Relaxed structures: AuCu3Al2

Films of AuCu3Al2 with (001) faces were cut to different thicknesses. Each has the bulk's composition, and bare surfaces. Indices refer to the conventional cell of the ordered crystal (I41/amd). The in-plane lattice was held at the bulk's, and all atoms relaxed.

AuCu3Al2 (I41/amd), relaxed in PBEsol:
{"group": "I4_1/amd", "origin": 2, "cell": {"a": 3.724, "c": 22.997}, "sites": [["Al", "8e", 0, 0.25, 0.2059], ["Au", "4b", 0, 0.25, 0.375], ["Cu", "4a", 0, 0.25, 0.875], ["Cu", "8e", 0, 0.25, 0.0369]]}

AuCu3Al2 (I41/amd), relaxed in r2SCAN+rVV10:
{"group": "I4_1/amd", "origin": 2, "cell": {"a": 3.724, "c": 22.985}, "sites": [["Al", "8e", 0, 0.25, 0.2061], ["Au", "4b", 0, 0.25, 0.375], ["Cu", "4a", 0, 0.25, 0.875], ["Cu", "8e", 0, 0.25, 0.0369]]}

The (001) surface of AuCu3Al2 (I41/amd), 5.7 Å film, relaxed in r2SCAN:
6
Lattice="3.738 0 0 0 3.738 0 0 0 17.0511" pbc="T T F"
Cu 1.869 0 6.609
Al 0 1.869 6.588
Cu 0 0 8.526
Au 1.869 1.869 8.526
Cu 0 1.869 10.442
Al 1.869 0 10.464

The (001) surface of AuCu3Al2 (I41/amd), 5.7 Å film, relaxed in PBEsol:
6
Lattice="3.7243 0 0 0 3.7243 0 0 0 17.0511" pbc="T T F"
Cu 1.862 0 6.626
Al 0 1.862 6.583
Cu 0 0 8.526
Au 1.862 1.862 8.526
Cu 0 1.862 10.425
Al 1.862 0 10.468

The (001) surface of AuCu3Al2 (I41/amd), 5.7 Å film, relaxed in r2SCAN+rVV10:
6
Lattice="3.7246 0 0 0 3.7246 0 0 0 17.0511" pbc="T T F"
Cu 1.862 0 6.613
Al 0 1.862 6.58
Cu 0 0 8.526
Au 1.862 1.862 8.526
Cu 0 1.862 10.438
Al 1.862 0 10.471

The (001) surface of AuCu3Al2 (I41/amd), 11.5 Å film, relaxed in r2SCAN:
12
Lattice="3.738 0 0 0 3.738 0 0 0 22.8006" pbc="T T F"
Cu 1.869 0 6.586
Al 0 1.869 6.589
Cu 0 0 8.502
Au 1.869 1.869 8.535
Al 1.869 0 10.394
Cu 0 1.869 10.554
Cu 0 0 12.246
Al 1.869 1.869 12.407
Au 1.869 0 14.266
Cu 0 1.869 14.299
Al 0 0 16.211
Cu 1.869 1.869 16.215

The (001) surface of AuCu3Al2 (I41/amd), 11.5 Å film, relaxed in PBEsol:
12
Lattice="3.7243 0 0 0 3.7243 0 0 0 22.8006" pbc="T T F"
Cu 1.862 0 6.602
Al 0 1.862 6.582
Cu 0 0 8.5
Au 1.862 1.862 8.54
Al 1.862 0 10.39
Cu 0 1.862 10.553
Cu 0 0 12.248
Al 1.862 1.862 12.411
Au 1.862 0 14.261
Cu 0 1.862 14.3
Al 0 0 16.219
Cu 1.862 1.862 16.198

The (001) surface of AuCu3Al2 (I41/amd), 11.5 Å film, relaxed in r2SCAN+rVV10:
12
Lattice="3.7246 0 0 0 3.7246 0 0 0 22.8006" pbc="T T F"
Cu 1.862 0 6.597
Al 0 1.862 6.589
Cu 0 0 8.51
Au 1.862 1.862 8.54
Al 1.862 0 10.396
Cu 0 1.862 10.554
Cu 0 0 12.247
Al 1.862 1.862 12.405
Au 1.862 0 14.261
Cu 0 1.862 14.291
Al 0 0 16.212
Cu 1.862 1.862 16.204

The (001) surface of AuCu3Al2 (I41/amd), 17.2 Å film, relaxed in r2SCAN:
18
Lattice="3.738 0 0 0 3.738 0 0 0 28.55" pbc="T T F"
Cu 1.869 0 6.584
Al 0 1.869 6.577
Cu 0 0 8.49
Au 1.869 1.869 8.524
Al 1.869 0 10.379
Cu 0 1.869 10.541
Cu 0 0 12.232
Al 1.869 1.869 12.401
Au 1.869 0 14.275
Cu 0 1.869 14.275
Al 0 0 16.149
Cu 1.869 1.869 16.318
Cu 0 1.869 18.009
Al 1.869 0 18.171
Au 0 0 20.026
Cu 1.869 1.869 20.06
Cu 1.869 0 21.966
Al 0 1.869 21.973

The (001) surface of AuCu3Al2 (I41/amd), 17.2 Å film, relaxed in PBEsol:
18
Lattice="3.7243 0 0 0 3.7243 0 0 0 28.55" pbc="T T F"
Cu 1.862 0 6.606
Al 0 1.862 6.576
Cu 0 0 8.493
Au 1.862 1.862 8.536
Al 1.862 0 10.381
Cu 0 1.862 10.546
Cu 0 0 12.242
Al 1.862 1.862 12.41
Au 1.862 0 14.275
Cu 0 1.862 14.275
Al 0 0 16.14
Cu 1.862 1.862 16.308
Cu 0 1.862 18.004
Al 1.862 0 18.169
Au 0 0 20.014
Cu 1.862 1.862 20.058
Cu 1.862 0 21.944
Al 0 1.862 21.974

The (001) surface of AuCu3Al2 (I41/amd), 17.2 Å film, relaxed in r2SCAN+rVV10:
18
Lattice="3.7246 0 0 0 3.7246 0 0 0 28.55" pbc="T T F"
Cu 1.862 0 6.602
Al 0 1.862 6.584
Cu 0 0 8.505
Au 1.862 1.862 8.538
Al 1.862 0 10.389
Cu 0 1.862 10.549
Cu 0 0 12.241
Al 1.862 1.862 12.406
Au 1.862 0 14.275
Cu 0 1.862 14.275
Al 0 0 16.144
Cu 1.862 1.862 16.309
Cu 0 1.862 18.001
Al 1.862 0 18.161
Au 0 0 20.012
Cu 1.862 1.862 20.045
Cu 1.862 0 21.948
Al 0 1.862 21.966

The (001) surface of AuCu3Al2 (I41/amd), 23.0 Å film, relaxed in r2SCAN:
24
Lattice="3.738 0 0 0 3.738 0 0 0 34.2995" pbc="T T F"
Cu 1.869 0 6.564
Al 0 1.869 6.555
Cu 0 0 8.467
Au 1.869 1.869 8.502
Al 1.869 0 10.363
Cu 0 1.869 10.525
Cu 0 0 12.219
Al 1.869 1.869 12.392
Au 1.869 0 14.265
Cu 0 1.869 14.26
Al 0 0 16.139
Cu 1.869 1.869 16.305
Cu 0 1.869 17.995
Al 1.869 0 18.161
Au 0 0 20.035
Cu 1.869 1.869 20.04
Al 0 1.869 21.908
Cu 1.869 0 22.081
Cu 1.869 1.869 23.774
Al 0 0 23.936
Cu 1.869 0 25.832
Au 0 1.869 25.798
Cu 0 0 27.736
Al 1.869 1.869 27.744

The (001) surface of AuCu3Al2 (I41/amd), 23.0 Å film, relaxed in PBEsol:
24
Lattice="3.7243 0 0 0 3.7243 0 0 0 34.2995" pbc="T T F"
Cu 1.862 0 6.598
Al 0 1.862 6.567
Cu 0 0 8.482
Au 1.862 1.862 8.525
Al 1.862 0 10.375
Cu 0 1.862 10.539
Cu 0 0 12.236
Al 1.862 1.862 12.408
Au 1.862 0 14.273
Cu 0 1.862 14.267
Al 0 0 16.138
Cu 1.862 1.862 16.302
Cu 0 1.862 17.998
Al 1.862 0 18.162
Au 0 0 20.026
Cu 1.862 1.862 20.033
Al 0 1.862 21.892
Cu 1.862 0 22.063
Cu 1.862 1.862 23.761
Al 0 0 23.924
Cu 1.862 0 25.818
Au 0 1.862 25.775
Cu 0 0 27.701
Al 1.862 1.862 27.732

The (001) surface of AuCu3Al2 (I41/amd), 23.0 Å film, relaxed in r2SCAN+rVV10:
24
Lattice="3.7246 0 0 0 3.7246 0 0 0 34.2995" pbc="T T F"
Cu 1.862 0 6.592
Al 0 1.862 6.572
Cu 0 0 8.493
Au 1.862 1.862 8.526
Al 1.862 0 10.383
Cu 0 1.862 10.542
Cu 0 0 12.237
Al 1.862 1.862 12.405
Au 1.862 0 14.274
Cu 0 1.862 14.268
Al 0 0 16.142
Cu 1.862 1.862 16.304
Cu 0 1.862 17.995
Al 1.862 0 18.157
Au 0 0 20.026
Cu 1.862 1.862 20.031
Al 0 1.862 21.894
Cu 1.862 0 22.062
Cu 1.862 1.862 23.757
Al 0 0 23.917
Cu 1.862 0 25.806
Au 0 1.862 25.773
Cu 0 0 27.707
Al 1.862 1.862 27.727
